Relaxed structures: Pt

Films of Pt with (001) faces were cut to different thicknesses. Each has the bulk's composition, and bare surfaces. The in-plane lattice was held at the bulk's, and all atoms relaxed.

The (001) surface of Pt (Fm-3m), 4.0 Å film, relaxed in PBE (VASP):
2
Lattice="2.8056 0 0 0 2.8056 0 0 0 14.9838" pbc="T T F"
Pt 1.403 1.403 6.547
Pt 0 0 8.437

The (001) surface of Pt (Fm-3m), 9.9 Å film, relaxed in PBE (VASP):
5
Lattice="2.8056 0 0 0 2.8056 0 0 0 20.9354" pbc="T T F"
Pt 1.403 1.403 6.562
Pt 0 0 8.496
Pt 1.403 1.403 10.468
Pt 0 0 12.44
Pt 1.403 1.403 14.373

The (001) surface of Pt (Fm-3m), 15.9 Å film, relaxed in PBE (VASP):
8
Lattice="2.8056 0 0 0 2.8056 0 0 0 26.8869" pbc="T T F"
Pt 1.403 1.403 6.555
Pt 0 0 8.486
Pt 1.403 1.403 10.463
Pt 0 0 12.448
Pt 1.403 1.403 14.439
Pt 0 0 16.423
Pt 1.403 1.403 18.401
Pt 0 0 20.331

The (001) surface of Pt (Fm-3m), 21.8 Å film, relaxed in PBE (VASP):
11
Lattice="2.8056 0 0 0 2.8056 0 0 0 32.8384" pbc="T T F"
Pt 1.403 1.403 6.565
Pt 0 0 8.495
Pt 1.403 1.403 10.469
Pt 0 0 12.448
Pt 1.403 1.403 14.433
Pt 0 0 16.419
Pt 1.403 1.403 18.405
Pt 0 0 20.39
Pt 1.403 1.403 22.369
Pt 0 0 24.343
Pt 1.403 1.403 26.274
